Relaxed structures: BaTaS3

Films of BaTaS3 with (10-10) faces were cut to different thicknesses. Each has the bulk's composition, and bare surfaces. The in-plane lattice was held at the bulk's, and all atoms relaxed.

The (10-10) surface of BaTaS3 (P63/mmc), 6.0 Å film, relaxed in PBE (GPAW):
10
Lattice="6.9354 0 0 0 5.7333 0 0 0 17.0842" pbc="T T F"
S 3.468 4.3 6.521
Ba 0 4.3 6.946
S 1.685 1.433 7.487
S 5.251 1.433 7.487
Ta 3.468 0 8.542
Ta 3.468 2.867 8.542
S 1.685 4.3 9.597
S 5.251 4.3 9.597
Ba 0 1.433 10.139
S 3.468 1.433 10.564

The (10-10) surface of BaTaS3 (P63/mmc), 12.0 Å film, relaxed in PBE (GPAW):
20
Lattice="6.9354 0 0 0 5.7333 0 0 0 23.0905" pbc="T T F"
S 3.468 4.3 6.464
Ba 0 4.3 7.017
S 1.653 1.433 7.51
S 5.283 1.433 7.51
Ta 3.468 0.028 8.454
Ta 3.468 2.839 8.454
S 1.741 4.3 9.582
S 5.194 4.3 9.582
S 3.468 1.433 10.534
Ba 0 1.433 10.636
Ba 3.468 4.3 12.454
S 0 4.3 12.556
S 1.727 1.433 13.508
S 5.209 1.433 13.508
Ta 0 2.894 14.636
Ta 0 5.705 14.636
S 1.815 4.3 15.581
S 5.12 4.3 15.581
Ba 3.468 1.433 16.073
S 0 1.433 16.626

The (10-10) surface of BaTaS3 (P63/mmc), 18.0 Å film, relaxed in PBE (GPAW):
30
Lattice="6.9354 0 0 0 5.7333 0 0 0 29.0968" pbc="T T F"
S 3.468 4.3 6.465
Ba 0 4.3 7.011
S 1.654 1.433 7.506
S 5.281 1.433 7.506
Ta 3.468 0.027 8.458
Ta 3.468 2.84 8.458
S 1.741 4.3 9.581
S 5.194 4.3 9.581
S 3.468 1.433 10.534
Ba 0 1.433 10.604
S 0 4.3 12.507
Ba 3.468 4.3 12.514
S 1.773 1.433 13.53
S 5.163 1.433 13.53
Ta 0 0 14.548
Ta 0 2.867 14.548
S 1.773 4.3 15.567
S 5.163 4.3 15.567
S 0 1.433 16.59
Ba 3.468 1.433 16.582
Ba 0 4.3 18.492
S 3.468 4.3 18.563
S 1.741 1.433 19.516
S 5.194 1.433 19.516
Ta 3.468 2.893 20.639
Ta 3.468 5.707 20.639
S 1.654 4.3 21.591
S 5.281 4.3 21.591
Ba 0 1.433 22.086
S 3.468 1.433 22.632
